Relaxed structures: LiAg

Films of LiAg with (110) faces were cut to different thicknesses. Each has the bulk's composition, and bare surfaces. The in-plane lattice was held at the bulk's, and all atoms relaxed.

The (110) surface of LiAg (Pm-3m), 6.7 Å film, relaxed in PBE (VASP):
6
Lattice="3.174 0 0 0 4.4886 0 0 0 17.4917" pbc="T T F"
Li 1.587 0 6.391
Ag 0 2.244 6.633
Ag 0 0 8.746
Li 1.587 2.244 8.746
Ag 0 2.244 10.859
Li 1.587 0 11.101

The (110) surface of LiAg (Pm-3m), 9.0 Å film, relaxed in PBE (VASP):
8
Lattice="3.174 0 0 0 4.4886 0 0 0 19.7376" pbc="T T F"
Li 1.587 0 6.309
Ag 0 2.244 6.68
Ag 0 0 8.629
Li 1.587 2.244 8.84
Li 1.587 0 10.898
Ag 0 2.244 11.109
Ag 0 0 13.058
Li 1.587 2.244 13.428

The (110) surface of LiAg (Pm-3m), 11.2 Å film, relaxed in PBE (VASP):
10
Lattice="3.174 0 0 0 4.4886 0 0 0 21.9834" pbc="T T F"
Li 1.587 0 6.356
Ag 0 2.244 6.67
Ag 0 0 8.689
Li 1.587 2.244 8.786
Li 1.587 0 10.992
Ag 0 2.244 10.992
Li 1.587 2.244 13.197
Ag 0 0 13.295
Ag 0 2.244 15.313
Li 1.587 0 15.627

The (110) surface of LiAg (Pm-3m), 13.5 Å film, relaxed in PBE (VASP):
12
Lattice="3.174 0 0 0 4.4886 0 0 0 24.2293" pbc="T T F"
Li 1.587 0 6.331
Ag 0 2.244 6.672
Ag 0 0 8.662
Li 1.587 2.244 8.811
Li 1.587 0 10.931
Ag 0 2.244 11.049
Ag 0 0 13.181
Li 1.587 2.244 13.298
Li 1.587 0 15.418
Ag 0 2.244 15.568
Ag 0 0 17.557
Li 1.587 2.244 17.899
